Relaxed structures from a DFT study of interstitial Cu in HfO2 (P21/c)

They can include metastable forms and reference structures, such as a clean host or a free molecule. Learned potentials proposed many of the starting structures, and made any amorphous part.

A periodic cell (CuHf48O96, atomic moments summing to 0.8 μB), relaxed in r2SCAN:
145
Lattice="-4.249 10.3634 -5.2171 -4.249 -10.3634 -5.2171 -6.8419 0 10.4537" pbc="T T T"
Hf -7.593 0.225 -8.917
O -8.683 -1.333 -7.707
O -6.857 -4.312 -7.018
O -6.854 0.88 -7.026
Hf -10.249 -0.214 -6.738
Hf -8.035 -2.806 -6.298
Hf -8.039 2.368 -6.29
O -6.314 -1.715 -6.025
O -6.342 3.467 -5.967
O -4.501 -9.111 -5.329
O -4.501 -3.929 -5.321
O -9.603 1.255 -5.331
O -4.496 1.261 -5.337
O -4.495 6.432 -5.331
O -9.11 -1.258 -5.095
O -7.295 -3.458 -4.406
O -7.298 1.713 -4.401
O -7.285 6.907 -4.406
Hf -5.593 -7.566 -4.129
Hf -10.686 -2.381 -4.123
Hf -5.584 -2.362 -4.136
Hf -5.58 2.8 -4.112
Hf -5.568 7.993 -4.128
Hf -8.475 -4.965 -3.686
Hf -8.468 0.205 -3.685
Hf -3.365 0.228 -3.694
Hf -8.457 5.391 -3.696
Hf -3.353 5.397 -3.687
Hf -3.494 -4.989 -3.626
O -6.756 -6.044 -3.409
O -11.857 -0.873 -3.409
O -6.745 -0.873 -3.412
O -6.736 4.316 -3.408
O -4.917 -9.026 -2.723
O -10.046 -3.851 -2.713
O -4.974 -3.837 -2.7
O -10.038 1.317 -2.721
O -4.925 1.329 -2.717
O -4.916 6.517 -2.722
O -4.489 -6.515 -2.468
O -9.551 -1.344 -2.479
O -4.431 -1.339 -2.492
O -9.515 3.819 -2.527
O -4.431 3.843 -2.485
O -7.747 -4.322 -1.786
O -2.636 -4.322 -1.792
O -12.852 0.829 -1.79
O -7.711 0.838 -1.803
O -2.615 0.873 -1.798
O -7.712 6.039 -1.8
Hf -6.044 -5.401 -1.49
Hf -11.121 -0.226 -1.512
Hf -6.004 -0.231 -1.514
Hf -6 4.959 -1.514
Hf -8.909 -2.811 -1.068
Hf -3.786 -2.802 -1.07
Hf -8.879 2.359 -1.095
Hf -3.792 2.371 -1.076
Hf -8.864 7.558 -1.094
O -12.239 3.34 -0.891
O -7.193 -6.914 -0.795
O -12.293 -1.738 -0.796
O -7.181 -1.736 -0.796
O -2.064 -1.718 -0.806
O -7.136 3.423 -0.821
O -2.074 3.457 -0.802
O -7.163 8.646 -0.798
O -10.476 -3.932 -0.099
O -5.354 -3.93 -0.105
O -10.451 1.237 -0.11
O -5.345 1.241 -0.107
O -5.349 6.435 -0.111
O -10.401 6.503 -0.129
O -9.991 -6.439 0.131
O -4.875 -6.441 0.115
O -9.987 -1.267 0.133
O -4.868 -1.267 0.126
O -9.818 3.863 0.066
O -4.86 3.922 0.13
O -8.156 -8.641 0.817
O -13.274 -3.467 0.818
O -8.159 -3.466 0.821
O -13.257 1.7 0.792
O -8.129 1.69 0.803
O -3.049 1.719 0.815
O -8.139 6.894 0.811
Hf -11.525 2.823 1.035
Hf -6.432 -7.561 1.094
Hf -11.555 -2.38 1.099
Hf -6.441 -2.382 1.096
Hf -6.438 2.8 1.088
Hf -9.33 -4.971 1.544
Hf -9.329 0.221 1.531
Hf -4.22 0.209 1.534
Hf -9.339 5.375 1.513
O -7.611 -6.053 1.796
O -12.724 -0.873 1.82
O -7.618 -0.883 1.823
O -2.497 -0.869 1.806
O -7.616 4.295 1.813
O -12.91 4.141 1.957
O -5.766 -3.852 2.488
O -10.901 -3.845 2.517
O -10.887 1.344 2.498
O -5.787 1.328 2.502
O -10.936 6.533 2.496
O -10.417 -6.514 2.746
O -10.415 -1.338 2.743
O -5.302 -1.335 2.733
O -5.306 3.842 2.738
O -10.45 3.864 2.739
O -10.415 9.037 2.739
O -8.582 -4.307 3.438
O -8.586 0.874 3.425
O -3.476 0.867 3.423
O -8.608 6.042 3.413
Hf -11.986 -5.406 3.715
Hf -6.828 -5.419 3.672
Hf -11.982 -0.207 3.703
Hf -6.872 -0.212 3.698
Hf -6.879 4.962 3.7
Hf -12.005 4.942 3.759
Hf -9.759 -8.006 4.14
Hf -9.778 -2.799 4.142
Hf -9.77 2.375 4.137
Hf -4.66 2.37 4.141
Hf -9.762 7.549 4.146
O -8.052 -1.713 4.444
O -8.058 3.465 4.425
O -6.228 1.266 5.111
O -10.848 -1.25 5.35
O -5.724 -1.225 5.342
O -10.862 -6.444 5.362
O -10.857 3.922 5.358
O -10.843 9.105 5.351
Cu -7.854 -4.918 5.964
O -9.032 1.728 6.036
O -9.078 -3.401 6.103
Hf -7.275 -2.276 6.331
Hf -7.307 2.809 6.314
Hf -5.066 0.23 6.754
O -8.473 -0.828 7.041
O -8.479 4.311 7.042
O -6.65 1.339 7.724
Hf -7.738 -0.204 8.942

A periodic cell (CuHf48O96, charge +2, atomic moments summing to 0.9 μB), relaxed in r2SCAN:
145
Lattice="-4.249 10.3634 -5.2171 -4.249 -10.3634 -5.2171 -6.8419 0 10.4537" pbc="T T T"
Hf -7.839 0.22 -8.765
O -8.729 -1.322 -7.677
O -6.858 -4.302 -7.028
O -6.907 0.868 -7.009
Hf -10.321 -0.218 -6.684
Hf -8.033 -2.81 -6.289
Hf -8.048 2.41 -6.271
O -6.312 -1.714 -6.061
O -6.316 3.467 -6.018
O -4.517 -9.095 -5.289
O -4.488 -3.927 -5.339
O -9.601 1.256 -5.314
O -4.493 1.26 -5.345
O -4.487 6.444 -5.333
O -9.123 -1.256 -5.108
O -7.29 -3.451 -4.413
O -7.275 1.743 -4.408
O -7.303 6.903 -4.406
Hf -10.676 -2.41 -4.151
Hf -5.617 -7.528 -4.13
Hf -5.56 -2.378 -4.143
Hf -5.559 2.825 -4.125
Hf -5.61 7.98 -4.125
Hf -8.472 -4.965 -3.691
Hf -3.357 -4.96 -3.688
Hf -8.404 0.218 -3.738
Hf -3.353 0.215 -3.691
Hf -8.471 5.395 -3.68
Hf -3.35 5.405 -3.696
O -6.756 -6.033 -3.407
O -11.818 -0.869 -3.412
O -6.71 -0.856 -3.438
O -6.748 4.317 -3.409
O -5.019 -8.983 -2.666
O -10.037 -3.856 -2.712
O -4.924 -3.845 -2.725
O -9.996 1.322 -2.745
O -4.915 1.341 -2.724
O -4.918 6.53 -2.722
O -4.439 -6.508 -2.492
O -9.456 -1.381 -2.539
O -4.424 -1.337 -2.493
O -9.559 3.834 -2.482
O -4.431 3.859 -2.492
O -7.72 -4.331 -1.797
O -2.608 -4.311 -1.807
O -7.727 0.849 -1.803
O -2.608 0.88 -1.799
O -7.729 6.047 -1.795
Hf -10.884 -0.22 -1.658
O -12.792 0.839 -1.712
Hf -6.005 -5.399 -1.513
Hf -5.995 -0.219 -1.521
Hf -6.006 4.968 -1.524
Hf -8.859 -2.836 -1.075
Hf -3.793 -2.81 -1.086
Hf -8.866 2.383 -1.079
Hf -3.799 2.378 -1.082
Hf -8.917 7.538 -1.079
O -7.187 -6.912 -0.791
O -12.287 -1.657 -0.799
O -7.163 -1.733 -0.805
O -2.067 -1.727 -0.802
O -7.174 3.461 -0.797
O -2.078 3.471 -0.801
O -7.201 8.621 -0.796
O -10.472 -3.918 -0.1
O -5.355 -3.929 -0.111
O -10.459 1.238 -0.128
O -5.363 1.255 -0.11
O -10.476 6.431 -0.097
O -5.356 6.436 -0.112
Cu -12.777 0.004 0.018
O -9.989 -6.437 0.135
O -4.871 -6.437 0.124
O -9.958 -1.268 0.084
O -4.865 -1.255 0.124
O -9.988 3.92 0.13
O -4.872 3.929 0.124
O -8.149 -3.472 0.814
O -13.25 -3.445 0.81
O -13.28 1.66 0.834
O -8.16 1.726 0.815
O -3.065 1.733 0.819
O -8.158 6.896 0.813
O -8.163 -8.65 0.857
Hf -6.442 -7.554 1.085
Hf -11.496 -2.44 1.104
Hf -6.428 -2.379 1.095
Hf -11.519 2.834 1.109
Hf -6.434 2.81 1.1
Hf -9.315 -4.974 1.54
Hf -9.313 0.213 1.526
Hf -4.234 0.219 1.534
Hf -9.327 5.402 1.536
O -12.773 -0.837 1.745
O -7.617 -6.061 1.824
O -7.618 -0.88 1.812
O -2.501 -0.849 1.815
O -12.739 4.285 1.823
O -7.619 4.312 1.821
O -10.891 -3.858 2.509
O -5.796 -3.859 2.505
O -10.914 1.33 2.488
O -5.803 1.337 2.507
O -10.903 6.517 2.514
O -10.427 -6.505 2.74
O -10.462 -1.341 2.711
O -5.313 -1.342 2.738
O -10.415 3.848 2.736
O -5.303 3.844 2.738
O -10.404 9.035 2.762
O -8.593 -4.319 3.434
O -8.604 0.86 3.421
O -8.579 6.079 3.427
O -3.518 0.856 3.451
Hf -12.003 -5.389 3.71
Hf -6.876 -5.405 3.709
Hf -11.984 -0.187 3.713
Hf -6.874 -0.215 3.705
Hf -11.991 4.962 3.714
Hf -6.87 4.961 3.701
Hf -9.822 -7.923 4.145
Hf -9.757 2.376 4.147
Hf -9.798 7.531 4.142
Hf -9.76 -2.804 4.151
Hf -4.667 2.378 4.157
O -8.067 -6.918 4.44
O -8.047 -1.721 4.429
O -8.044 3.458 4.426
O -6.223 1.246 5.131
O -10.846 -6.445 5.35
O -10.846 -1.246 5.336
O -10.842 3.933 5.347
O -5.734 -1.26 5.359
O -10.86 9.125 5.378
O -9.026 -3.458 6.041
O -9.022 1.721 6.038
Hf -7.313 -2.376 6.32
Hf -7.31 2.804 6.315
Hf -5.085 0.187 6.754
O -8.466 -0.861 7.047
O -8.477 4.318 7.034
O -6.606 1.342 7.755
Hf -7.755 -0.213 8.941

A periodic cell (CuHf24O48, charge +1), relaxed in r2SCAN:
73
Lattice="5.9776 -5.1817 -5.2301 5.9776 5.1817 -5.2301 3.3847 0 10.4407" pbc="T T T"
O 8.482 0.861 -7.033
Hf 10.184 -0.221 -6.741
Hf 7.313 -2.804 -6.327
Hf 7.322 2.373 -6.315
O 9.036 -1.732 -6.011
O 10.873 1.241 -5.339
O 6.243 -1.251 -5.137
O 11.354 -1.262 -5.102
O 6.223 3.919 -5.1
O 8.084 1.713 -4.44
O 7.98 -3.378 -4.345
Hf 9.827 2.756 -4.17
Hf 9.791 -2.268 -4.1
Hf 6.758 -4.989 -3.651
Hf 6.895 0.23 -3.723
Hf 12.03 0.218 -3.7
O 8.624 -0.813 -3.422
O 5.274 -3.851 -2.714
O 5.325 1.326 -2.741
O 10.449 1.333 -2.731
O 5.844 -1.37 -2.555
O 10.923 -1.32 -2.491
O 5.782 3.84 -2.479
O 7.62 -4.354 -1.814
O 2.54 0.857 -1.79
O 7.62 0.867 -1.808
O 12.755 0.867 -1.817
Hf 4.291 -0.269 -1.639
Hf 9.349 -0.2 -1.513
Hf 14.461 -0.23 -1.536
Hf 6.482 -2.816 -1.092
Hf 6.46 2.365 -1.078
O 3.089 -1.736 -0.83
O 8.202 -1.742 -0.832
O 8.165 3.444 -0.808
O 4.85 1.207 -0.117
O 9.994 1.257 -0.121
O 5.445 -1.301 0.077
O 10.493 -1.259 0.11
Cu 3.302 0.324 0.691
O 7.217 -3.47 0.796
O 7.177 1.716 0.801
O 12.312 1.714 0.785
Hf 8.932 -2.385 1.076
Hf 8.915 2.789 1.089
Hf 6.054 0.184 1.535
Hf 11.14 0.212 1.512
O 2.545 -0.969 1.838
O 7.759 -0.879 1.794
O 12.856 -0.874 1.799
O 7.75 4.299 1.804
O 9.575 -3.854 2.495
O 9.563 1.327 2.487
O 4.441 1.353 2.494
O 4.919 -1.333 2.718
O 10.065 -1.346 2.717
O 10.06 3.839 2.724
O 6.759 0.855 3.412
Hf 3.367 -0.235 3.737
Hf 8.496 -0.217 3.688
Hf 5.597 -2.815 4.133
Hf 5.59 2.37 4.138
O 7.313 -1.731 4.392
O 7.306 3.447 4.41
O 9.128 -3.936 5.104
O 4.019 1.239 5.111
O 9.137 1.257 5.097
O 4.498 -1.265 5.343
O 6.322 1.712 6.029
Hf 8.058 -2.39 6.265
Hf 8.031 2.792 6.298
Hf 5.149 0.206 6.753
O 6.878 -0.885 6.986

A periodic cell (CuHf24O48, charge +3), relaxed in HSE06:
73
Lattice="5.9776 -5.1817 -5.2301 5.9776 5.1817 -5.2301 3.3847 0 10.4407" pbc="T T T"
O 8.458 0.909 -7.015
Hf 10.116 -0.22 -6.702
Hf 7.242 2.364 -6.331
O 8.993 -1.76 -6.015
O 10.846 1.259 -5.315
O 6.241 -1.262 -5.153
O 11.338 -1.265 -5.115
O 6.21 3.95 -5.094
O 8.073 -3.614 -4.452
O 8.093 1.759 -4.452
Hf 9.846 -2.366 -4.137
Hf 9.855 2.718 -4.137
Hf 6.97 0.219 -3.767
Hf 12.027 0.192 -3.696
Hf 6.59 -4.978 -3.551
O 8.63 -0.909 -3.454
O 5.371 1.335 -2.775
O 5.199 -3.804 -2.657
O 10.438 1.31 -2.728
O 5.911 -1.379 -2.583
O 10.93 -1.353 -2.51
O 5.737 3.846 -2.464
O 7.583 -4.346 -1.834
O 7.62 0.833 -1.835
O 12.743 0.869 -1.814
Hf 4.52 -0.207 -1.689
O 2.565 0.803 -1.636
Hf 9.352 -0.23 -1.527
Hf 14.437 -0.212 -1.534
Hf 6.485 -2.815 -1.057
Hf 6.499 2.38 -1.092
O 8.202 3.458 -0.894
O 8.197 -1.753 -0.818
O 3.036 -1.566 -0.785
O 4.898 1.229 -0.144
O 9.986 1.255 -0.132
Cu 2.567 0.001 -0.003
O 5.391 -1.274 0.053
O 10.486 -1.257 0.104
O 7.202 -3.469 0.806
O 7.188 1.742 0.785
O 12.276 1.748 0.788
Hf 8.92 -2.375 1.079
Hf 8.916 2.799 1.058
Hf 6.033 0.211 1.506
Hf 11.119 0.229 1.5
O 2.568 -0.803 1.628
O 7.729 -0.868 1.784
O 12.85 -0.837 1.808
O 7.768 4.316 1.796
O 9.629 -3.84 2.519
O 4.429 1.323 2.478
O 9.542 1.353 2.481
O 4.866 -1.343 2.682
O 10.034 -1.31 2.701
O 10.064 3.858 2.726
O 6.727 0.865 3.404
Hf 3.381 -0.164 3.691
Hf 8.445 -0.194 3.668
Hf 5.575 -2.809 4.126
Hf 10.617 -2.72 4.108
Hf 5.578 2.381 4.143
O 7.291 -1.712 4.397
O 7.305 3.439 4.417
O 9.104 -3.909 5.148
O 4.011 1.238 5.108
O 9.135 1.263 5.087
O 4.505 -1.24 5.324
O 6.293 1.719 6.093
Hf 8.008 -2.368 6.259
Hf 7.993 2.801 6.294
Hf 5.135 0.162 6.74
O 6.909 -0.84 7.038

A periodic cell (CuHf24O48, charge +2, net moment 1 μB), relaxed in HSE06:
73
Lattice="5.9776 -5.1817 -5.2301 5.9776 5.1817 -5.2301 3.3847 0 10.4407" pbc="T T T"
O 8.456 0.877 -7.02
Hf 10.135 -0.222 -6.708
Hf 7.254 -2.746 -6.332
Hf 7.28 2.366 -6.333
O 9.003 -1.752 -6.022
O 10.846 1.255 -5.315
O 6.241 -1.257 -5.153
O 11.332 -1.268 -5.112
O 6.224 3.951 -5.092
O 8.034 -3.535 -4.416
O 8.084 1.751 -4.446
Hf 9.807 -2.367 -4.136
Hf 9.832 2.744 -4.137
Hf 6.951 0.221 -3.761
Hf 12.011 0.197 -3.698
Hf 6.638 -4.968 -3.544
O 8.631 -0.877 -3.449
O 5.361 1.335 -2.774
O 5.212 -3.808 -2.662
O 10.432 1.318 -2.726
O 5.897 -1.375 -2.578
O 10.919 -1.35 -2.508
O 5.748 3.845 -2.465
O 7.581 -4.345 -1.794
O 7.615 0.842 -1.827
O 12.734 0.86 -1.81
Hf 4.471 -0.216 -1.696
O 2.56 0.831 -1.727
Hf 9.348 -0.223 -1.527
Hf 14.44 -0.214 -1.538
Hf 6.469 -2.809 -1.057
Hf 6.484 2.378 -1.086
O 8.19 3.452 -0.857
O 8.189 -1.747 -0.82
O 3.075 -1.647 -0.822
O 4.884 1.228 -0.146
O 9.986 1.256 -0.129
Cu 2.567 0.001 -0.004
O 5.388 -1.263 0.064
O 10.485 -1.257 0.101
O 7.191 -3.457 0.817
O 7.185 1.739 0.792
O 12.283 1.744 0.791
Hf 8.918 -2.376 1.077
Hf 8.917 2.804 1.067
Hf 6.031 0.212 1.51
Hf 11.124 0.222 1.499
O 2.571 -0.832 1.718
O 7.737 -0.861 1.781
O 12.856 -0.845 1.8
O 7.758 4.318 1.797
O 9.602 -3.843 2.513
O 4.428 1.322 2.478
O 9.553 1.349 2.479
O 4.892 -1.34 2.689
O 10.039 -1.319 2.699
O 10.065 3.859 2.725
O 6.736 0.863 3.405
Hf 3.37 -0.19 3.691
Hf 8.46 -0.198 3.67
Hf 5.576 -2.807 4.125
Hf 5.577 2.376 4.136
O 7.303 -1.725 4.385
O 7.309 3.441 4.41
O 9.106 -3.92 5.138
O 4.009 1.244 5.106
O 9.139 1.266 5.083
O 4.507 -1.246 5.327
O 6.304 1.727 6.058
Hf 8.025 -2.374 6.258
Hf 8.009 2.802 6.288
Hf 5.146 0.188 6.741
O 6.913 -0.84 6.997

A periodic cell (CuHf24O48, charge +1), relaxed in HSE06:
73
Lattice="5.9776 -5.1817 -5.2301 5.9776 5.1817 -5.2301 3.3847 0 10.4407" pbc="T T T"
O 8.52 0.856 -7.022
Hf 10.273 -0.268 -6.875
Hf 7.324 -2.805 -6.314
Hf 7.316 2.378 -6.322
O 9.07 -1.732 -6.055
O 10.833 1.208 -5.349
O 11.411 -1.298 -5.15
O 6.221 -1.261 -5.1
O 6.242 3.929 -5.14
Cu 9.276 0.323 -4.546
O 8.081 -3.471 -4.444
O 7.981 1.8 -4.343
Hf 9.82 -2.433 -4.165
Hf 12.038 0.187 -3.696
Hf 6.755 0.195 -3.646
O 8.517 -0.972 -3.39
O 5.328 -3.858 -2.742
O 5.274 1.331 -2.711
O 10.417 1.349 -2.74
O 5.842 3.813 -2.556
O 5.777 -1.342 -2.481
O 10.893 -1.329 -2.518
O 7.618 -4.316 -1.811
O 7.618 0.828 -1.81
O 2.504 0.862 -1.805
O 12.738 0.854 -1.82
Hf 4.206 -0.219 -1.511
Hf 9.343 -0.235 -1.492
Hf 14.475 -0.216 -1.54
Hf 6.461 -2.814 -1.081
Hf 6.48 2.367 -1.091
O 3.06 -1.731 -0.778
O 8.165 -1.737 -0.803
O 8.201 3.438 -0.829
O 4.895 1.241 -0.105
O 9.998 1.239 -0.117
O 5.374 -1.263 0.127
O 10.475 -1.265 0.11
O 7.18 -3.463 0.797
O 7.216 1.712 0.795
O 12.299 1.712 0.795
Hf 8.917 -2.391 1.09
Hf 3.813 -2.268 1.129
Hf 8.933 2.795 1.077
Hf 0.917 0.226 1.503
Hf 6.052 0.216 1.53
Hf 11.127 0.204 1.522
O 7.751 -0.881 1.807
O 12.859 -0.884 1.755
O 2.648 -0.813 1.81
O 7.762 4.304 1.795
O 9.566 -3.855 2.489
O 4.472 1.331 2.503
O 9.58 1.327 2.498
O 4.942 -1.32 2.737
O 10.06 -1.34 2.724
O 10.064 3.835 2.715
O 6.777 0.868 3.412
Hf 3.37 -0.2 3.719
Hf 8.484 -0.229 3.694
Hf 5.59 -2.814 4.135
Hf 5.596 2.371 4.131
O 7.306 -1.735 4.411
O 7.314 3.45 4.392
O 9.14 -3.922 5.098
O 9.131 1.244 5.108
O 4.019 1.257 5.112
O 4.515 -1.262 5.338
O 6.334 1.714 6.011
Hf 8.03 -2.392 6.297
Hf 8.06 2.791 6.263
Hf 5.163 0.21 6.742
O 6.878 -0.875 7.031

A periodic cell (CuHf24O48, net moment 1 μB), relaxed in HSE06:
73
Lattice="5.9776 -5.1817 -5.2301 5.9776 5.1817 -5.2301 3.3847 0 10.4407" pbc="T T T"
O 8.505 0.864 -7.021
Hf 10.261 -0.239 -6.784
Hf 7.324 -2.824 -6.318
Hf 7.304 2.374 -6.319
O 9.098 -1.846 -6.142
O 10.932 1.319 -5.372
O 11.521 -1.316 -5.185
O 6.219 -1.269 -5.099
O 6.241 3.923 -5.142
O 8.072 -3.472 -4.454
Cu 9.229 0.262 -4.486
O 8 1.775 -4.351
Hf 9.81 -2.353 -4.212
Hf 11.992 0.187 -3.733
Hf 6.751 0.182 -3.632
O 8.42 -1.053 -3.287
O 5.338 -3.852 -2.746
O 5.266 1.332 -2.709
O 10.398 1.35 -2.745
O 5.847 3.821 -2.558
O 5.752 -1.337 -2.473
O 10.894 -1.317 -2.507
O 7.638 -4.312 -1.822
O 2.477 0.814 -1.801
O 7.619 0.831 -1.811
O 12.724 0.853 -1.83
Hf 14.456 -0.219 -1.555
Hf 4.203 -0.213 -1.501
Hf 9.339 -0.242 -1.488
Hf 6.487 -2.806 -1.094
Hf 6.479 2.378 -1.11
O 3.058 -1.74 -0.789
O 8.232 3.429 -0.849
O 8.17 -1.712 -0.747
O 10.004 1.237 -0.115
O 4.903 1.253 -0.113
O 10.488 -1.266 0.119
O 5.376 -1.228 0.125
O 7.21 -3.47 0.808
O 7.231 1.706 0.787
O 12.296 1.718 0.794
Hf 8.912 -2.386 1.106
Hf 3.832 -2.285 1.103
Hf 8.928 2.801 1.068
Hf 0.914 0.223 1.503
Hf 6.042 0.24 1.524
Hf 11.137 0.203 1.533
O 7.745 -0.873 1.823
O 12.864 -0.863 1.774
O 2.657 -0.819 1.79
O 7.748 4.298 1.791
O 9.565 -3.86 2.491
O 9.572 1.329 2.5
O 4.476 1.355 2.491
O 4.951 -1.323 2.726
O 10.056 -1.338 2.733
O 10.056 3.83 2.708
O 6.774 0.874 3.422
Hf 3.382 -0.198 3.697
Hf 8.48 -0.225 3.701
Hf 5.588 -2.817 4.129
Hf 5.584 2.377 4.13
O 7.306 -1.741 4.408
O 7.308 3.454 4.403
O 9.121 -3.936 5.094
O 9.125 1.246 5.115
O 4.021 1.256 5.107
O 4.524 -1.26 5.331
O 6.326 1.724 6.025
Hf 8.033 -2.399 6.301
Hf 8.048 2.814 6.287
Hf 5.163 0.206 6.737
O 6.88 -0.871 7.018

A periodic cell (CuHf24O48, charge -1), relaxed in HSE06:
73
Lattice="5.9776 -5.1817 -5.2301 5.9776 5.1817 -5.2301 3.3847 0 10.4407" pbc="T T T"
O 8.411 0.848 -7.013
Hf 10.182 -0.198 -6.744
Hf 7.316 -2.821 -6.38
Hf 7.284 2.398 -6.323
O 9.031 -1.743 -6.053
O 10.809 1.25 -5.314
O 11.397 -1.247 -5.16
O 6.265 -1.2 -5.146
O 6.194 3.968 -5.132
O 8.016 1.765 -4.421
Hf 9.907 -2.411 -4.251
Hf 4.729 -2.385 -4.1
Hf 9.766 2.823 -4.135
Hf 6.837 0.292 -3.72
Hf 12.005 0.253 -3.74
Hf 6.864 -4.875 -3.633
Cu 7.456 -2.366 -3.47
O 8.655 -0.832 -3.516
O 5.312 1.402 -2.766
O 5.066 -3.909 -2.67
O 10.422 1.339 -2.731
O 10.925 -1.335 -2.548
O 5.772 3.869 -2.519
O 5.635 -1.171 -2.44
O 2.51 0.945 -1.963
O 7.636 0.864 -1.852
O 12.745 0.889 -1.851
O 7.543 -4.464 -1.679
Hf 9.371 -0.208 -1.558
Hf 14.464 -0.199 -1.564
Hf 4.137 -0.181 -1.502
Hf 6.401 -2.785 -1.165
Hf 6.484 2.396 -1.151
O 3.009 -1.7 -0.792
O 8.156 -1.698 -0.848
O 8.219 3.395 -0.836
O 4.966 1.276 -0.175
O 9.999 1.25 -0.136
O 5.32 -1.242 0.128
O 10.476 -1.249 0.067
O 2.355 1.445 0.549
O 7.179 -3.43 0.778
O 7.194 1.728 0.785
O 12.32 1.705 0.779
Hf 8.896 -2.375 1.028
Hf 8.904 2.807 1.067
Hf 6.035 0.199 1.498
Hf 11.124 0.228 1.505
O 2.608 -0.884 1.839
O 7.743 -0.868 1.782
O 12.794 -0.893 1.797
O 7.741 4.328 1.762
O 9.549 -3.847 2.438
O 4.465 1.326 2.453
O 9.539 1.343 2.469
O 4.955 -1.341 2.72
O 10.035 -1.345 2.682
O 10.042 3.859 2.698
O 6.765 0.867 3.388
Hf 3.352 -0.231 3.679
Hf 8.48 -0.213 3.675
Hf 5.613 -2.799 4.142
Hf 5.592 2.379 4.092
O 7.33 -1.717 4.416
O 7.289 3.49 4.372
O 9.149 -3.892 5.056
O 4.012 1.27 5.056
O 9.104 1.283 5.081
O 4.498 -1.261 5.309
O 6.333 1.727 5.952
Hf 8.033 2.861 6.279
Hf 5.163 0.22 6.672
O 6.826 -0.886 7.007

A periodic cell (CuHf24O48, charge +3), relaxed in DD-RSH-CAM:
73
Lattice="5.9776 -5.1817 -5.2301 5.9776 5.1817 -5.2301 3.3847 0 10.4407" pbc="T T T"
O 8.464 0.913 -7.031
Hf 10.117 -0.221 -6.701
Hf 7.246 2.367 -6.335
O 8.982 -1.747 -5.998
O 10.853 1.26 -5.317
O 6.234 -1.261 -5.153
O 11.323 -1.269 -5.109
O 6.21 3.955 -5.092
O 8.081 -3.64 -4.477
O 8.105 1.747 -4.471
Hf 9.84 -2.367 -4.133
Hf 9.858 2.718 -4.138
Hf 6.971 0.219 -3.767
Hf 12.026 0.19 -3.693
Hf 6.594 -4.977 -3.551
O 8.623 -0.913 -3.439
O 5.373 1.328 -2.775
O 5.209 -3.808 -2.659
O 10.446 1.308 -2.73
O 5.9 -1.375 -2.58
O 10.917 -1.351 -2.503
O 5.736 3.852 -2.464
O 7.589 -4.334 -1.85
O 7.625 0.847 -1.849
O 12.752 0.877 -1.826
Hf 4.515 -0.206 -1.687
O 2.552 0.783 -1.613
Hf 9.349 -0.226 -1.523
Hf 14.438 -0.214 -1.533
Hf 6.487 -2.813 -1.052
Hf 6.496 2.382 -1.09
O 8.191 3.471 -0.882
O 8.188 -1.74 -0.804
O 3.028 -1.542 -0.761
O 4.898 1.225 -0.145
O 9.995 1.259 -0.135
Cu 2.567 0 -0.004
O 5.387 -1.28 0.053
O 10.477 -1.26 0.106
O 7.211 -3.484 0.792
O 7.194 1.732 0.768
O 12.285 1.737 0.773
Hf 8.918 -2.376 1.078
Hf 8.913 2.799 1.059
Hf 6.034 0.211 1.505
Hf 11.122 0.224 1.495
O 2.579 -0.783 1.604
O 7.721 -0.879 1.798
O 12.845 -0.849 1.822
O 7.758 4.304 1.812
O 9.641 -3.843 2.519
O 4.437 1.322 2.474
O 9.555 1.35 2.475
O 4.853 -1.339 2.683
O 10.025 -1.31 2.702
O 10.058 3.858 2.728
O 6.736 0.877 3.389
Hf 3.381 -0.159 3.693
Hf 8.444 -0.191 3.665
Hf 5.575 -2.807 4.122
Hf 10.614 -2.719 4.111
Hf 5.58 2.38 4.144
O 7.282 -1.699 4.411
O 7.299 3.448 4.434
O 9.107 -3.904 5.148
O 4.02 1.242 5.105
O 9.149 1.267 5.08
O 4.496 -1.244 5.328
O 6.303 1.708 6.083
Hf 8.009 -2.37 6.254
Hf 7.998 2.798 6.293
Hf 5.135 0.158 6.739
O 6.904 -0.851 7.053

A periodic cell (CuHf24O48, charge +2, net moment 1 μB), relaxed in DD-RSH-CAM:
73
Lattice="5.9776 -5.1817 -5.2301 5.9776 5.1817 -5.2301 3.3847 0 10.4407" pbc="T T T"
O 8.462 0.881 -7.035
Hf 10.13 -0.223 -6.704
Hf 7.255 -2.747 -6.328
Hf 7.291 2.372 -6.338
O 8.991 -1.739 -6.005
O 10.855 1.254 -5.315
O 6.232 -1.255 -5.154
O 11.317 -1.272 -5.103
O 6.228 3.956 -5.089
O 8.096 1.738 -4.463
O 8.039 -3.545 -4.429
Hf 9.796 -2.373 -4.131
Hf 9.832 2.746 -4.141
Hf 6.957 0.221 -3.764
Hf 12.014 0.192 -3.694
Hf 6.646 -4.97 -3.541
O 8.625 -0.882 -3.434
O 5.367 1.328 -2.778
O 5.224 -3.813 -2.662
O 10.441 1.318 -2.729
O 5.885 -1.37 -2.577
O 10.907 -1.348 -2.502
O 5.742 3.852 -2.461
O 7.583 -4.332 -1.804
O 7.619 0.854 -1.84
O 12.742 0.868 -1.822
Hf 4.463 -0.214 -1.698
O 2.553 0.828 -1.727
Hf 9.344 -0.218 -1.525
Hf 14.442 -0.212 -1.536
Hf 6.48 2.378 -1.081
Hf 6.471 -2.805 -1.047
O 8.181 -1.735 -0.806
O 3.07 -1.637 -0.809
O 8.179 3.463 -0.843
O 4.881 1.224 -0.149
O 9.996 1.259 -0.132
Cu 2.567 0 -0.004
O 5.383 -1.267 0.063
O 10.475 -1.26 0.104
O 7.197 -3.469 0.806
O 7.188 1.729 0.779
O 12.291 1.732 0.778
Hf 8.913 -2.378 1.076
Hf 8.913 2.803 1.066
Hf 6.029 0.21 1.508
Hf 11.128 0.217 1.497
O 2.578 -0.828 1.719
O 7.73 -0.869 1.793
O 12.852 -0.856 1.813
O 7.75 4.306 1.812
O 9.609 -3.841 2.509
O 4.438 1.321 2.476
O 9.565 1.346 2.474
O 4.885 -1.342 2.692
O 10.03 -1.319 2.702
O 10.056 3.86 2.726
O 6.744 0.875 3.39
Hf 3.367 -0.19 3.686
Hf 8.458 -0.194 3.666
Hf 5.58 -2.806 4.126
Hf 5.58 2.377 4.136
O 7.296 -1.714 4.396
O 7.305 3.452 4.423
O 9.111 -3.917 5.139
O 4.019 1.246 5.102
O 9.154 1.27 5.075
O 4.497 -1.247 5.33
O 6.315 1.716 6.044
Hf 8.023 -2.379 6.249
Hf 8.013 2.802 6.284
Hf 5.149 0.189 6.747
O 6.911 -0.852 7.006
